Relaxed structures: FeSc2Si2

In FeSc2Si2, a fraction x of the Si atoms was replaced by Ge. Every composition used one cell of 10 atoms with 4 of these sites, and the atoms and the lattice relaxed.

Fe2Sc4Si3Ge (Cm), relaxed in PBEsol:
{"group": "Cm", "cell": {"a": 6.328, "b": 8.197, "c": 6.327, "beta": 105.18}, "sites": [["Fe", "2a", 0.2446, 0.5, 0.7526], ["Fe", "2a", 0.2468, 0, 0.2559], ["Ge", "2a", 0.1311, 0, 0.8693], ["Sc", "4b", 0.0026, 0.2983, 0.0007], ["Sc", "4b", 0.4996, 0.2986, 0.4971], ["Si", "2a", 0.1263, 0.5, 0.3734], ["Si", "2a", 0.3702, 0.5, 0.129], ["Si", "2a", 0.3765, 0, 0.6241]]}

FeSc2SiGe (Imm2), relaxed in r2SCAN:
{"group": "Imm2", "cell": {"a": 3.872, "b": 8.282, "c": 5.105}, "sites": [["Fe", "2b", 0, 0.5, 0.4813], ["Ge", "2a", 0, 0, 0.2611], ["Sc", "4d", 0, 0.2974, 0.0051], ["Si", "2a", 0, 0, 0.7476]]}

FeSc2SiGe (Imm2), relaxed in PBEsol:
{"group": "Imm2", "cell": {"a": 3.846, "b": 8.185, "c": 5.1}, "sites": [["Fe", "2b", 0, 0.5, 0.4832], ["Ge", "2a", 0, 0, 0.2605], ["Sc", "4d", 0, 0.2977, 0.0043], ["Si", "2a", 0, 0, 0.7479]]}

Fe2Sc4SiGe3 (Cm), spin-polarized, relaxed in PBEsol:
{"group": "Cm", "cell": {"a": 6.458, "b": 8.163, "c": 6.458, "beta": 106.89}, "sites": [["Fe", "2a", 0.2447, 0.5, 0.752], ["Fe", "2a", 0.2469, 0, 0.2565], ["Ge", "2a", 0.1268, 0.5, 0.3719], ["Ge", "2a", 0.1332, 0, 0.8683], ["Ge", "2a", 0.3695, 0.5, 0.1297], ["Sc", "4b", 0.0026, 0.2035, 0.501], ["Sc", "4b", 0.4995, 0.2041, 0.9969], ["Si", "2a", 0.3748, 0, 0.6259]]}

FeSc2Ge2 (Immm), spin-polarized, relaxed in PBEsol:
{"group": "Immm", "cell": {"a": 3.844, "b": 5.279, "c": 8.14}, "sites": [["Fe", "2b", 0, 0.5, 0.5], ["Ge", "4g", 0, 0.2593, 0], ["Sc", "4i", 0, 0, 0.2948]]}
